Crystal record: InGaTe2S (Cm)

This crystal was modelled from InGaS3 (Cmc21) by replacing 66.7% of the S by Te in an ordered pattern.

Method
r2SCAN+D3(BJ): meta-GGA DFT (our DFT code), gave the structure
HSE06+D3(BJ): hybrid DFT (VASP), at the r2SCAN+D3(BJ) geometry
rVV10: plane-wave DFT (our DFT code), relaxed for itself

Computing times, on virtual CPUs of a shared Intel Xeon server
Method | k-points | One run
r2SCAN+D3(BJ) (our DFT code) | 6×4×6 | 3.3 min on 2 CPUs
rVV10 (our DFT code) | 6×4×6 | 3.6 min on 1 CPU
r2SCAN+rVV10 (our DFT code) | 6×4×6 | 1.9 min on 2 CPUs
DD-RSH-CAM (our DFT code) | 4×2×4 | 3.8 min on 2 CPUs
HSE06+D3(BJ) (VASP) | 4×2×4 | not given
One run is the wall time to compute the 10-atom cell from scratch, at fixed geometry with those k-points, plus any analysis of its bands, orbitals and charges, which differs between methods. One run of DD-RSH-CAM (our DFT code) leaves out the run for its permittivity.

Spin-orbit coupling is left out of the properties listed below, though the crystal holds Te. The formation energy's elemental references include the S8 molecule.

Properties
Property | Method and value
Band gap (eV) | r2SCAN+D3(BJ) gives 0.62, HSE06+D3(BJ) gives 0.92, rVV10 gives 0.03
Formation energy (eV/atom) | r2SCAN+D3(BJ) gives −0.483, rVV10 gives −0.350
Volume per atom (Å³) | r2SCAN+D3(BJ) gives 28.86, rVV10 gives 29.98
Harmonic-mean electron mass (m_e) | r2SCAN+D3(BJ) gives 0.171

In r2SCAN+D3(BJ) the gap is indirect; the valence edge is mainly Te p.

Stability
At 0 K, r2SCAN+D3(BJ) finds no imaginary vibration at the zone centre. Its r2SCAN+D3(BJ) energy of mixing from InGaS3 and InGaTe3 in the Cmc21 structure is +61 meV/atom.

Structure
The crystal is monoclinic (Cm). Its primitive cell in POSCAR format:
InGaTe2S
1.0
4.0788 0 0
0 0.3652 6.7581
2.0394 -10.5001 -0.5517
Te S Ga In
4 2 2 2
Direct
0.0633 0.2425 0.8735
0.2723 0.7461 0.4554
0.4046 0.1586 0.1908
0.5998 0.7229 0.8005
0.9252 0.6719 0.1496
0.7215 0.2424 0.5569
0.3857 0.5445 0.2287
0.6289 0.0817 0.7422
0.168 0.4902 0.6639
0.8307 0.9904 0.3386